Relaxed structures: InAlSb2

Biaxial strain was applied to InAlSb2 in the (0001) plane. Positive strain is tensile. Indices refer to the conventional cell of the ordered crystal (R3m). On the cubic axes of the simpler crystal in which Al and In aren't told apart, (0001) is of the type {111}. The atoms and the rest of the lattice relaxed, so that the only stress is the imposed one.

InAlSb2 (R3m), relaxed in rev-vdW-DF2 (CP2K):
{"group": "R3m", "cell": {"a": 4.546, "c": 22.289}, "sites": [["Al", "3a", 0, 0, 0.5003], ["In", "3a", 0, 0, 0.9994], ["Sb", "3a", 0, 0, 0.3796], ["Sb", "3a", 0, 0, 0.8707]]}

InAlSb2 (R3m), -2% biaxial strain in the (0001) plane, relaxed in r2SCAN (VASP):
{"group": "R3m", "cell": {"a": 4.411, "c": 22.315}, "sites": [["Al", "3a", 0, 0, 0.5003], ["In", "3a", 0, 0, 0.0016], ["Sb", "3a", 0, 0, 0.1284], ["Sb", "3a", 0, 0, 0.6197]]}

InAlSb2 (R3m), -2% biaxial strain in the (0001) plane, relaxed in PBEsol (VASP):
{"group": "R3m", "cell": {"a": 4.395, "c": 22.23}, "sites": [["Al", "3a", 0, 0, 0.5002], ["In", "3a", 0, 0, 0.0017], ["Sb", "3a", 0, 0, 0.1282], ["Sb", "3a", 0, 0, 0.6199]]}

InAlSb2 (R3m), -2% biaxial strain in the (0001) plane, relaxed in rev-vdW-DF2 (CP2K):
{"group": "R3m", "cell": {"a": 4.455, "c": 22.544}, "sites": [["Al", "3a", 0, 0, 0.4998], ["In", "3a", 0, 0, 0.9983], ["Sb", "3a", 0, 0, 0.3805], ["Sb", "3a", 0, 0, 0.8714]]}

InAlSb2 (R3m), -1% biaxial strain in the (0001) plane, relaxed in r2SCAN (VASP):
{"group": "R3m", "cell": {"a": 4.456, "c": 22.188}, "sites": [["Al", "3a", 0, 0, 0.5], ["In", "3a", 0, 0, 0.0011], ["Sb", "3a", 0, 0, 0.1287], ["Sb", "3a", 0, 0, 0.6202]]}

InAlSb2 (R3m), -1% biaxial strain in the (0001) plane, relaxed in PBEsol (VASP):
{"group": "R3m", "cell": {"a": 4.44, "c": 22.092}, "sites": [["Al", "3a", 0, 0, 0.5001], ["In", "3a", 0, 0, 0.9988], ["Sb", "3a", 0, 0, 0.3796], ["Sb", "3a", 0, 0, 0.8714]]}

InAlSb2 (R3m), -1% biaxial strain in the (0001) plane, relaxed in rev-vdW-DF2 (CP2K):
{"group": "R3m", "cell": {"a": 4.5, "c": 22.414}, "sites": [["Al", "3a", 0, 0, 0.5], ["In", "3a", 0, 0, 0.0011], ["Sb", "3a", 0, 0, 0.129], ["Sb", "3a", 0, 0, 0.6199]]}

InAlSb2 (R3m), +1% biaxial strain in the (0001) plane, relaxed in r2SCAN (VASP):
{"group": "R3m", "cell": {"a": 4.546, "c": 21.95}, "sites": [["Al", "3a", 0, 0, 0.5006], ["In", "3a", 0, 0, 0.9999], ["Sb", "3a", 0, 0, 0.3789], ["Sb", "3a", 0, 0, 0.8706]]}

InAlSb2 (R3m), +1% biaxial strain in the (0001) plane, relaxed in PBEsol (VASP):
{"group": "R3m", "cell": {"a": 4.53, "c": 21.832}, "sites": [["Al", "3a", 0, 0, 0.5008], ["In", "3a", 0, 0, 0.9999], ["Sb", "3a", 0, 0, 0.3787], ["Sb", "3a", 0, 0, 0.8706]]}

InAlSb2 (R3m), +1% biaxial strain in the (0001) plane, relaxed in rev-vdW-DF2 (CP2K):
{"group": "R3m", "cell": {"a": 4.591, "c": 22.166}, "sites": [["Al", "3a", 0, 0, 0.5006], ["In", "3a", 0, 0, 0.9999], ["Sb", "3a", 0, 0, 0.3792], ["Sb", "3a", 0, 0, 0.8703]]}

InAlSb2 (R3m), +2% biaxial strain in the (0001) plane, relaxed in r2SCAN (VASP):
{"group": "R3m", "cell": {"a": 4.591, "c": 21.836}, "sites": [["Al", "3a", 0, 0, 0.5009], ["In", "3a", 0, 0, 0.0004], ["Sb", "3a", 0, 0, 0.3785], ["Sb", "3a", 0, 0, 0.8702]]}

InAlSb2 (R3m), +2% biaxial strain in the (0001) plane, relaxed in PBEsol (VASP):
{"group": "R3m", "cell": {"a": 4.574, "c": 21.706}, "sites": [["Al", "3a", 0, 0, 0.5011], ["In", "3a", 0, 0, 0.0004], ["Sb", "3a", 0, 0, 0.3783], ["Sb", "3a", 0, 0, 0.8702]]}

InAlSb2 (R3m), +2% biaxial strain in the (0001) plane, relaxed in rev-vdW-DF2 (CP2K):
{"group": "R3m", "cell": {"a": 4.637, "c": 22.049}, "sites": [["Al", "3a", 0, 0, 0.4991], ["In", "3a", 0, 0, 0.9997], ["Sb", "3a", 0, 0, 0.13], ["Sb", "3a", 0, 0, 0.6213]]}

InAlSb2 (R3m), +2% biaxial strain in the (0001) plane, other dimensions held, relaxed in r2SCAN (VASP):
{"group": "R3m", "cell": {"a": 4.591, "c": 22.068}, "sites": [["Al", "3a", 0, 0, 0.5006], ["In", "3a", 0, 0, 0.0001], ["Sb", "3a", 0, 0, 0.3788], ["Sb", "3a", 0, 0, 0.8706]]}

InAlSb2 (R3m), +2% biaxial strain in the (0001) plane, other dimensions held, relaxed in PBEsol (VASP):
{"group": "R3m", "cell": {"a": 4.574, "c": 21.96}, "sites": [["Al", "3a", 0, 0, 0.5007], ["In", "3a", 0, 0, 0.0001], ["Sb", "3a", 0, 0, 0.3786], ["Sb", "3a", 0, 0, 0.8706]]}

InAlSb2 (R3m), +2% biaxial strain in the (0001) plane, other dimensions held, relaxed in rev-vdW-DF2 (CP2K):
{"group": "R3m", "cell": {"a": 4.637, "c": 22.289}, "sites": [["Al", "3a", 0, 0, 0.4994], ["In", "3a", 0, 0, 0.9999], ["Sb", "3a", 0, 0, 0.1296], ["Sb", "3a", 0, 0, 0.621]]}
